Crystal record: WTi2Ru5 (Fmm2)

This crystal was derived from WMo2Ru5 (Fmm2) by replacing Mo by Ti.

Structure relaxed by r2SCAN in a DFT program. Relaxed separately: the hybrid HSE06, PBEsol and the machine-learned potential PET-OMAD-S.

Computing times, on virtual CPUs of a shared Intel Xeon server
Method | k-points | One run
r2SCAN | 9×9×9 | 2.5 min on 2 CPUs
PBEsol | 9×9×9 | 3.4 min on 1 CPU
HSE06 | 7×7×7 | 3.2 min on 6 CPUs
PET-OMAD-S | n/a | under 1 s on 1 CPU
One run is the wall time to compute the 8-atom cell from scratch, at fixed geometry with those k-points, plus any analysis of its bands, orbitals and charges, which differs between methods.

A machine-learned potential finds that this structure, once disturbed, distorts and gains at least 12 meV per atom. HSE06 tends to make a metal's bands too wide and its moments too large, so a GGA is often nearer to measurement. The density of states is a broadened average over interpolated bands, and can be 20% or more from the value at the Fermi level itself. A review of the runs doubts the density of states, volume per atom and formation energy from HSE06, as this method may have relaxed the cell to another structure than the given one.

Formation energy (eV/atom): r2SCAN gives −0.246, HSE06 gives −0.325, PBEsol gives −0.213, PET-OMAD-S gives −0.223
Volume per atom (Å³): r2SCAN gives 14.36, HSE06 gives 14.21, PBEsol gives 14.13, PET-OMAD-S gives 14.11
Density of states at E_F (states/eV per atom): r2SCAN gives 0.95, HSE06 gives 0.47, PBEsol gives 1.02
Highest phonon at Γ (cm⁻¹): PBEsol gives 301, PET-OMAD-S gives 303

It has no band gap in r2SCAN, and the states at the Fermi level are mainly Ru d. It has none in HSE06 either.

At 0 K, PBEsol finds a vibration that is very soft or unstable.

The crystal is orthorhombic (Fmm2). Its primitive cell in extended XYZ format, in Å:
8
Lattice="0 4.3646 4.5153 2.9149 0 4.5153 2.9149 4.3646 0" pbc="T T T"
Ti 2.915 6.421 6.332
Ti 2.915 2.309 6.332
Ru 2.915 4.365 4.467
Ru 1.457 2.182 3.987
Ru 4.372 6.547 8.502
Ru 4.446 4.365 6.593
Ru 1.384 4.365 6.593
W 2.915 4.365 8.847